Relaxed structures: Sr4AgCuO8

Biaxial strain was applied to Sr4AgCuO8 in the (001) plane. Positive strain is tensile. Indices refer to the conventional cell of the ordered crystal (C2/m). On the tetragonal axes of the simpler crystal in which Cu and Ag aren't told apart, (001) is of the type {101}. The atoms and the rest of the lattice relaxed, so that the only stress is the imposed one.

Sr4AgCuO8 (C2/m), -1.5% biaxial strain in the (001) plane, relaxed in PBE (VASP):
{"group": "C2/m", "cell": {"a": 12.85, "b": 3.963, "c": 8.056, "beta": 107.2}, "sites": [["Ag", "2a", 0, 0, 0], ["Cu", "2c", 0, 0, 0.5], ["O", "2b", 0, 0.5, 0], ["O", "2d", 0, 0.5, 0.5], ["O", "4i", 0.002, 0, 0.7427], ["O", "4i", 0.1579, 0, 0.5732], ["O", "4i", 0.1654, 0, 0.0858], ["Sr", "4i", 0.1402, 0.5, 0.813], ["Sr", "4i", 0.1411, 0.5, 0.3248]]}

Sr4AgCuO8 (C2/m), -3% biaxial strain in the (001) plane, relaxed in PBE (VASP):
{"group": "C2/m", "cell": {"a": 12.654, "b": 3.903, "c": 8.11, "beta": 106.45}, "sites": [["Ag", "2a", 0, 0, 0], ["Cu", "2c", 0, 0, 0.5], ["O", "2b", 0, 0.5, 0], ["O", "2d", 0, 0.5, 0.5], ["O", "4i", 0.0009, 0, 0.7426], ["O", "4i", 0.1585, 0, 0.5719], ["O", "4i", 0.166, 0, 0.083], ["Sr", "4i", 0.1402, 0.5, 0.812], ["Sr", "4i", 0.1417, 0.5, 0.3239]]}

Sr4AgCuO8 (C2/m), -4.5% biaxial strain in the (001) plane, relaxed in PBE (VASP):
{"group": "C2/m", "cell": {"a": 12.459, "b": 3.842, "c": 8.163, "beta": 105.65}, "sites": [["Ag", "2a", 0, 0, 0], ["Cu", "2c", 0, 0, 0.5], ["O", "2b", 0, 0.5, 0], ["O", "2d", 0, 0.5, 0.5], ["O", "4i", 0.0005, 0, 0.7429], ["O", "4i", 0.159, 0, 0.57], ["O", "4i", 0.1666, 0, 0.0809], ["Sr", "4i", 0.1403, 0.5, 0.8106], ["Sr", "4i", 0.1422, 0.5, 0.323]]}

Sr4AgCuO8 (C2/m), -4.5% biaxial strain in the (001) plane, other dimensions held, relaxed in PBE (VASP):
{"group": "C2/m", "cell": {"a": 12.458, "b": 3.842, "c": 7.963, "beta": 107.12}, "sites": [["Ag", "2a", 0, 0, 0], ["Cu", "2c", 0, 0, 0.5], ["O", "2b", 0, 0.5, 0], ["O", "2d", 0, 0.5, 0.5], ["O", "4i", 0.0003, 0, 0.2578], ["O", "4i", 0.1595, 0, 0.5747], ["O", "4i", 0.1669, 0, 0.0828], ["Sr", "4i", 0.1404, 0.5, 0.8123], ["Sr", "4i", 0.1426, 0.5, 0.3246]]}
